Relaxed structures: GeSi2N4

In GeSi2N4, a fraction x of the Ge atoms was replaced by Zr. Every composition used one cell of 14 atoms with 2 of these sites, and the atoms and the lattice relaxed.

ZrGeSi4N8 (Pm), unstable to distortion according to a learned potential, relaxed in PBE:
{"group": "Pm", "cell": {"a": 7.847, "b": 3.037, "c": 7.906, "beta": 116.96}, "sites": [["Ge", "1a", 0.77, 0, 0.5801], ["N", "1a", 0.038, 0, 0.7261], ["N", "1a", 0.2943, 0, 0.3226], ["N", "1a", 0.6616, 0, 0.3163], ["N", "1a", 0.7081, 0, 0.0038], ["N", "1b", 0.2967, 0.5, 0.6447], ["N", "1b", 0.3434, 0.5, 0.0261], ["N", "1b", 0.6893, 0.5, 0.6461], ["N", "1b", 0.9733, 0.5, 0.3089], ["Si", "1a", 0.4108, 0, 0.1724], ["Si", "1a", 0.8396, 0, 0.2425], ["Si", "1b", 0.1679, 0.5, 0.7738], ["Si", "1b", 0.2241, 0.5, 0.4015], ["Zr", "1b", 0.583, 0.5, 0.8352]]}
